Orthorhombic Cu2SnP2Cl2 from first principles

Cu2SnP2Cl2 was built from Cu2GeP2Cl2 (Fmm2; itself made from Zn2GeSe4 by substitution) by replacing Ge by Sn.

Method
We optimised the atoms and lattice with plane-wave PBE in Quantum ESPRESSO, keeping the symmetry. For comparison we relaxed it with the machine-learned potential PET-OMat-S.

Computing times, on virtual CPUs of a shared server
Method | k-points | One run
PBE (Quantum ESPRESSO) | 8×8×8 | 4.3 min on 8 CPUs
PET-OMat-S | n/a | under 1 s on 1 CPU
One run is the wall time to compute the 7-atom cell from scratch, at fixed geometry with those k-points, plus any analysis of its bands, orbitals and charges, which differs between methods.

A machine-learned potential finds that this structure, once disturbed, distorts and gains at least 33 meV per atom. The density of states is a broadened average over interpolated bands, and can be 20% or more from the value at the Fermi level itself. The formation energy's elemental references include orthorhombic P.

Structure
The crystal is orthorhombic (Fmm2). Its primitive cell in POSCAR format:
Cu2SnP2Cl2
1.0
0 3.7516 6.5176
3.2603 0 6.5176
3.2603 3.7516 0
P Cl Cu Sn
2 2 2 1
Direct
0.3083 0.9799 0.6917
0.9799 0.3083 0.0201
0.6435 0.0981 0.9019
0.0981 0.6435 0.3565
0.7312 0.7312 0.7688
0.2312 0.2312 0.2688
0.5077 0.5077 0.4923

Stability
At 0 K, PET-OMat-S finds it unstable, with imaginary vibration at the zone centre (down to 25i cm⁻¹).

Properties
Property | PBE | PET-OMat-S
Formation energy (eV/atom) | −0.208 | −0.278
Volume per atom (Å³) | 22.78 | 22.56
Density of states at E_F (states/eV per atom) | 0.33 | n/a

It has no band gap in PBE, and the states at the Fermi level are mainly P p and Cu d.